Relaxed structures: HfZrTiSe6

In HfZrTiSe6, every Se atom was replaced by S or Te. Each began in the structure of HfZrTiSe6, and the atoms and the lattice relaxed within its symmetry.

HfZrTiS6 (P3m1), held on the lattice of HfZrTiSe6, relaxed in PBE+D3(BJ) (VASP) (doubtful):
{"group": "P3m1", "cell": {"a": 3.65, "c": 17.91}, "sites": [["Hf", "1a", 0, 0, 0.0037], ["S", "1b", "1/3", "2/3", 0.2606], ["S", "1b", "1/3", "2/3", 0.5806], ["S", "1b", "1/3", "2/3", 0.9233], ["S", "1c", "2/3", "1/3", 0.084], ["S", "1c", "2/3", "1/3", 0.4074], ["S", "1c", "2/3", "1/3", 0.744], ["Ti", "1a", 0, 0, 0.334], ["Zr", "1a", 0, 0, 0.6623]]}
